Relaxed structures: Au7Ag5

In Au7Ag5, one Ag atom in 15 (next to 5 Ag and 7 Au) was replaced by Zn, Pd or In. All runs used one cell of 36 atoms, in which the atoms and the lattice relaxed.

Au7Ag5 (C2/m), relaxed in r2SCAN:
{"group": "C2/m", "cell": {"a": 12.456, "b": 4.146, "c": 9.082, "beta": 116.96}, "sites": [["Ag", "2a", 0, 0, 0], ["Ag", "4i", 0.1673, 0, 0.5004], ["Ag", "4i", 0.2497, 0, 0.2491], ["Au", "2d", 0, 0.5, 0.5], ["Au", "4i", 0.0837, 0, 0.7498], ["Au", "4i", 0.0846, 0.5, 0.2522], ["Au", "4i", 0.1658, 0.5, 0.0012]]}

Au7Ag5 (C2/m), relaxed in PBEsol:
{"group": "C2/m", "cell": {"a": 12.303, "b": 4.089, "c": 8.996, "beta": 116.86}, "sites": [["Ag", "2a", 0, 0, 0], ["Ag", "4i", 0.1674, 0, 0.5006], ["Ag", "4i", 0.2496, 0, 0.2495], ["Au", "2d", 0, 0.5, 0.5], ["Au", "4i", 0.0835, 0, 0.7496], ["Au", "4i", 0.0842, 0.5, 0.2516], ["Au", "4i", 0.1661, 0.5, 0.0008]]}

Au7Ag5 (C2/m), relaxed in HSE06:
{"group": "C2/m", "cell": {"a": 12.452, "b": 4.162, "c": 9.123, "beta": 116.79}, "sites": [["Ag", "2a", 0, 0, 0], ["Ag", "4i", 0.1669, 0, 0.5004], ["Ag", "4i", 0.2497, 0, 0.2487], ["Au", "2d", 0, 0.5, 0.5], ["Au", "4i", 0.0834, 0.5, 0.2515], ["Au", "4i", 0.0836, 0, 0.7501], ["Au", "4i", 0.1662, 0.5, 0.0013]]}

Zn substituting for Ag (next to 5 Ag and 7 Au) in Au7Ag5 (C2/m), 1 in 15, relaxed in r2SCAN:
36
Lattice="-6.2116 -6.2275 0.0259 -6.2116 6.2275 0.0259 4.068 0 -8.0776" pbc="T T T"
Ag -2.148 -2.081 -8.051
Ag -2.148 2.081 -8.051
Au -0.09 -4.158 -8.043
Au -4.197 0 -8.032
Au -0.09 4.158 -8.043
Ag -0.054 -2.073 -6.055
Au 2.017 0 -6.051
Ag -0.054 2.073 -6.055
Au -2.108 -4.202 -5.982
Au -4.198 -2.088 -6.02
Ag -6.275 0 -5.992
Au -2.115 0 -6.027
Au -4.198 2.088 -6.02
Au -2.108 4.202 -5.982
Au -4.156 -4.163 -4.009
Ag -6.258 -2.082 -4.006
Ag -2.1 -2.066 -4.019
Zn -8.376 0 -4.018
Au -4.174 0 -4.01
Ag -0.04 0 -4.03
Ag -6.258 2.082 -4.006
Ag -2.1 2.066 -4.019
Au -4.156 4.163 -4.009
Au -6.319 0 -2.074
Au -6.225 -4.154 -2.006
Ag -8.301 -2.083 -1.981
Au -4.164 -2.068 -1.995
Au -10.3 0 -2.009
Ag -2.089 0 -1.991
Ag -8.301 2.083 -1.981
Au -4.164 2.068 -1.995
Au -6.225 4.154 -2.006
Au -8.26 -4.154 0.027
Ag -12.404 0 0.029
Au -4.179 0 0.01
Au -8.26 4.154 0.027

Zn substituting for Ag (next to 5 Ag and 7 Au) in Au7Ag5 (C2/m), 1 in 15, relaxed in PBEsol:
36
Lattice="-6.13 -6.1531 0.0263 -6.13 6.1531 0.0263 4.0153 0 -8.0116" pbc="T T T"
Au -0.082 -4.108 -7.982
Au -4.147 0 -7.967
Au -0.082 4.108 -7.982
Au -4.143 -2.06 -5.969
Ag -0.055 -2.051 -6.001
Au -2.09 0 -5.98
Au 1.995 0 -5.995
Au -4.143 2.06 -5.969
Ag -0.055 2.051 -6.001
Au -2.085 -4.14 -5.947
Ag -6.197 0 -5.944
Au -2.085 4.14 -5.947
Au -4.104 -4.112 -3.977
Ag -6.18 -2.05 -3.973
Ag -2.072 -2.044 -3.985
Zn -8.245 0 -3.976
Au -4.119 0 -3.977
Ag -0.04 0 -3.999
Ag -2.072 2.044 -3.985
Ag -6.18 2.05 -3.973
Au -4.104 4.112 -3.977
Au -6.143 -4.103 -1.986
Ag -8.189 -2.053 -1.968
Au -4.109 -2.046 -1.981
Au -10.179 0 -1.988
Au -6.213 0 -2.034
Ag -2.058 0 -1.979
Au -4.109 2.046 -1.981
Ag -8.189 2.053 -1.968
Au -6.143 4.103 -1.986
Au -8.158 -4.104 0.03
Ag -6.134 -2.055 0.027
Ag -12.246 0 0.034
Au -4.113 0 0.013
Ag -6.134 2.055 0.027
Au -8.158 4.104 0.03

Zn substituting for Ag (next to 5 Ag and 7 Au) in Au7Ag5 (C2/m), 1 in 15, relaxed in HSE06:
36
Lattice="-6.2225 -6.251 0.024 -6.2225 6.251 0.024 4.0725 0 -8.107" pbc="T T T"
Au -6.309 -2.078 -8.051
Ag -2.153 -2.089 -8.081
Au -4.211 0 -8.066
Au -6.309 2.078 -8.051
Ag -2.153 2.089 -8.081
Ag -0.053 -2.083 -6.081
Au -2.131 0 -6.054
Au 2.022 0 -6.076
Ag -0.053 2.083 -6.081
Au -2.126 -4.21 -6.018
Au -4.204 -2.095 -6.046
Ag -6.289 0 -6.025
Au -4.204 2.095 -6.046
Au -2.126 4.21 -6.018
Au -4.166 -4.178 -4.026
Ag -6.268 -2.084 -4.024
Ag -2.109 -2.076 -4.034
Zn -8.398 0 -4.038
Au -4.183 0 -4.028
Ag -0.037 0 -4.046
Ag -6.268 2.084 -4.024
Ag -2.109 2.076 -4.034
Au -4.166 4.178 -4.026
Au -6.303 0 -2.064
Au -6.226 -4.168 -2.011
Ag -8.317 -2.085 -1.988
Au -4.175 -2.077 -2.002
Au -10.332 0 -2.014
Ag -2.095 0 -1.997
Ag -8.317 2.085 -1.988
Au -4.175 2.077 -2.002
Au -6.226 4.168 -2.011
Au -8.281 -4.168 0.022
Ag -12.429 0 0.027
Au -4.177 0 0.014
Au -8.281 4.168 0.022

Pd substituting for Ag (next to 5 Ag and 7 Au) in Au7Ag5 (C2/m), 1 in 15, relaxed in r2SCAN:
36
Lattice="-6.2113 -6.1985 0.0366 -6.2113 6.1985 0.0366 4.0818 0 -8.1351" pbc="T T T"
Au -0.072 -4.135 -8.102
Ag -2.13 -2.07 -8.094
Au -4.192 0 -8.08
Au -0.074 0 -8.099
Ag -2.13 2.07 -8.094
Au -0.072 4.135 -8.102
Au -4.191 -2.069 -6.052
Ag -0.044 -2.068 -6.089
Au -2.108 0 -6.054
Au 2.035 0 -6.091
Au -4.191 2.069 -6.052
Ag -0.044 2.068 -6.089
Au -2.108 -4.145 -6.043
Ag -6.273 0 -6.034
Au -2.108 4.145 -6.043
Ag -0.035 0 -4.063
Au -4.165 -4.139 -4.031
Ag -6.256 -2.056 -4.021
Ag -2.093 -2.066 -4.037
Pd -8.323 0 -4.007
Au -4.166 0 -4.029
Ag -6.256 2.056 -4.021
Ag -2.093 2.066 -4.037
Au -4.165 4.139 -4.031
Au -6.228 -4.133 -2.012
Ag -8.294 -2.053 -1.986
Au -4.153 -2.065 -2.006
Au -10.345 0 -1.981
Au -6.251 0 -2.016
Ag -2.083 0 -2.007
Ag -8.294 2.053 -1.986
Au -4.153 2.065 -2.006
Au -6.228 4.133 -2.012
Au -8.264 -4.127 0.033
Au -8.264 4.127 0.033
Ag -12.415 0 0.062

Pd substituting for Ag (next to 5 Ag and 7 Au) in Au7Ag5 (C2/m), 1 in 15, relaxed in PBEsol:
36
Lattice="-6.146 -6.1283 0.0401 -6.146 6.1283 0.0401 4.0441 0 -8.0398" pbc="T T T"
Au -0.062 -4.087 -8.006
Ag -2.102 -2.046 -7.996
Au -4.145 0 -7.981
Au -0.066 0 -8.006
Ag -2.102 2.046 -7.996
Au -0.062 4.087 -8.006
Au -2.084 -4.097 -5.974
Au -4.141 -2.046 -5.974
Ag -0.042 -2.044 -6.012
Ag -6.202 0 -5.958
Au -2.085 0 -5.984
Au 2.014 0 -6.019
Au -4.141 2.046 -5.974
Ag -0.042 2.044 -6.012
Au -2.084 4.097 -5.974
Au -4.117 -4.093 -3.98
Ag -6.187 -2.034 -3.969
Ag -2.067 -2.043 -3.987
Pd -8.232 0 -3.955
Au -4.122 0 -3.978
Ag -0.034 0 -4.014
Ag -6.187 2.034 -3.969
Ag -2.067 2.043 -3.987
Au -4.117 4.093 -3.98
Au -6.159 -4.085 -1.979
Ag -8.203 -2.032 -1.957
Au -4.108 -2.042 -1.981
Au -10.238 0 -1.95
Au -6.181 0 -1.985
Ag -2.058 0 -1.985
Ag -8.203 2.032 -1.957
Au -4.108 2.042 -1.981
Au -6.159 4.085 -1.979
Au -8.181 -4.081 0.042
Au -8.181 4.081 0.042
Ag -12.286 0 0.071

Pd substituting for Ag (next to 5 Ag and 7 Au) in Au7Ag5 (C2/m), 1 in 15, relaxed in HSE06:
36
Lattice="-6.2293 -6.2162 0.0362 -6.2293 6.2162 0.0362 4.0929 0 -8.1623" pbc="T T T"
Au -0.068 -4.147 -8.129
Ag -2.137 -2.076 -8.122
Au -4.21 0 -8.109
Au -0.069 0 -8.125
Ag -2.137 2.076 -8.122
Au -0.068 4.147 -8.129
Au -2.125 -4.157 -6.068
Au -4.2 -2.074 -6.076
Ag -0.042 -2.074 -6.113
Ag -6.292 0 -6.058
Au -2.126 0 -6.079
Au 2.045 0 -6.112
Au -4.2 2.074 -6.076
Ag -0.042 2.074 -6.113
Au -2.125 4.157 -6.068
Ag -2.104 -2.072 -4.051
Ag -0.031 0 -4.077
Ag -2.104 2.072 -4.051
Au -4.176 -4.152 -4.045
Ag -6.271 -2.061 -4.035
Pd -8.349 0 -4.021
Au -4.18 0 -4.043
Ag -6.271 2.061 -4.035
Au -4.176 4.152 -4.045
Au -6.236 -4.144 -2.014
Ag -8.32 -2.057 -1.991
Au -4.169 -2.071 -2.011
Au -10.378 0 -1.988
Au -6.258 0 -2.018
Ag -2.091 0 -2.01
Ag -8.32 2.057 -1.991
Au -4.169 2.071 -2.011
Au -6.236 4.144 -2.014
Au -8.293 -4.138 0.031
Au -8.293 4.138 0.031
Ag -12.452 0 0.062

In substituting for Ag (next to 5 Ag and 7 Au) in Au7Ag5 (C2/m), 1 in 15, relaxed in r2SCAN:
36
Lattice="-6.2188 -6.2525 0.032 -6.2188 6.2525 0.032 4.0805 0 -8.1241" pbc="T T T"
Au -0.082 -4.165 -8.087
Au -0.082 4.165 -8.087
Au -2.107 -4.168 -6.053
Au -4.195 -2.092 -6.057
Ag -0.051 -2.08 -6.088
Ag -6.238 0 -6.062
Au -2.112 0 -6.057
Au 1.979 0 -6.116
Au -4.195 2.092 -6.057
Ag -0.051 2.08 -6.088
Au -2.107 4.168 -6.053
Au -4.183 -4.155 -4.025
Ag -6.241 -2.105 -4.021
Ag -2.098 -2.07 -4.037
In -8.357 0 -4.026
Au -4.169 0 -4.034
Ag -0.04 0 -4.047
Ag -6.241 2.105 -4.021
Ag -2.098 2.07 -4.037
Au -4.183 4.155 -4.025
Au -6.238 -4.174 -2.003
Ag -8.31 -2.12 -1.957
Au -4.16 -2.073 -1.999
Au -10.358 0 -1.96
Au -6.263 0 -2.03
Ag -2.091 0 -1.998
Ag -8.31 2.12 -1.957
Au -4.16 2.073 -1.999
Au -6.238 4.174 -2.003
Au -8.275 -4.172 0.033
Ag -6.219 -2.087 0.03
Au -8.263 0 0.041
Au -4.185 0 0.018
Ag 0.003 0 -0.004
Ag -6.219 2.087 0.03
Au -8.275 4.172 0.033

In substituting for Ag (next to 5 Ag and 7 Au) in Au7Ag5 (C2/m), 1 in 15, relaxed in PBEsol:
36
Lattice="-6.132 -6.1737 0.0353 -6.132 6.1737 0.0353 4.0282 0 -8.0752" pbc="T T T"
Au -0.071 -4.113 -8.04
Au -0.071 4.113 -8.04
Au 1.963 0 -6.068
Au -2.08 -4.111 -6.023
Au -4.133 -2.062 -6.015
Ag -0.049 -2.055 -6.047
Ag -6.154 0 -6.02
Au -2.083 0 -6.021
Au -4.133 2.062 -6.015
Ag -0.049 2.055 -6.047
Au -2.08 4.111 -6.023
Au -4.124 -4.104 -3.999
Ag -6.155 -2.075 -3.993
Ag -2.067 -2.048 -4.011
In -8.22 0 -3.987
Au -4.11 0 -4.004
Ag -0.038 0 -4.024
Ag -2.067 2.048 -4.011
Ag -6.155 2.075 -3.993
Au -4.124 4.104 -3.999
Au -6.149 -4.121 -1.982
Au -4.101 -2.051 -1.987
Au -6.16 0 -1.999
Ag -2.058 0 -1.99
Au -4.101 2.051 -1.987
Au -6.149 4.121 -1.982
Ag -8.19 -2.088 -1.943
Au -10.223 0 -1.944
Ag -8.19 2.088 -1.943
Au -8.165 -4.12 0.041
Ag -6.132 -2.058 0.032
Au -8.156 0 0.041
Au -4.114 0 0.023
Ag 0 0 -0.001
Ag -6.132 2.058 0.032
Au -8.165 4.12 0.041

In substituting for Ag (next to 5 Ag and 7 Au) in Au7Ag5 (C2/m), 1 in 15, relaxed in HSE06:
36
Lattice="-6.2389 -6.2702 0.0344 -6.2389 6.2702 0.0344 4.0967 0 -8.1483" pbc="T T T"
Au -0.074 -4.177 -8.109
Au -0.074 4.177 -8.109
Au -2.124 -4.182 -6.074
Au -4.203 -2.098 -6.075
Ag -0.046 -2.086 -6.109
Ag -6.258 0 -6.078
Au -2.128 0 -6.079
Au 1.996 0 -6.135
Au -4.203 2.098 -6.075
Ag -0.046 2.086 -6.109
Au -2.124 4.182 -6.074
Ag -0.033 0 -4.058
Au -4.193 -4.168 -4.035
Ag -6.257 -2.108 -4.03
Ag -2.109 -2.077 -4.048
In -8.382 0 -4.032
Au -4.182 0 -4.044
Ag -6.257 2.108 -4.03
Ag -2.109 2.077 -4.048
Au -4.193 4.168 -4.035
Au -6.246 -4.184 -2.001
Ag -8.338 -2.122 -1.958
Au -4.178 -2.08 -2
Au -10.395 0 -1.963
Au -6.27 0 -2.025
Ag -2.099 0 -2
Ag -8.338 2.122 -1.958
Au -4.178 2.08 -2
Au -6.246 4.184 -2.001
Au -8.307 -4.183 0.034
Ag -6.24 -2.092 0.033
Au -8.297 0 0.044
Au -4.191 0 0.022
Ag 0.004 0 -0.006
Ag -6.24 2.092 0.033
Au -8.307 4.183 0.034
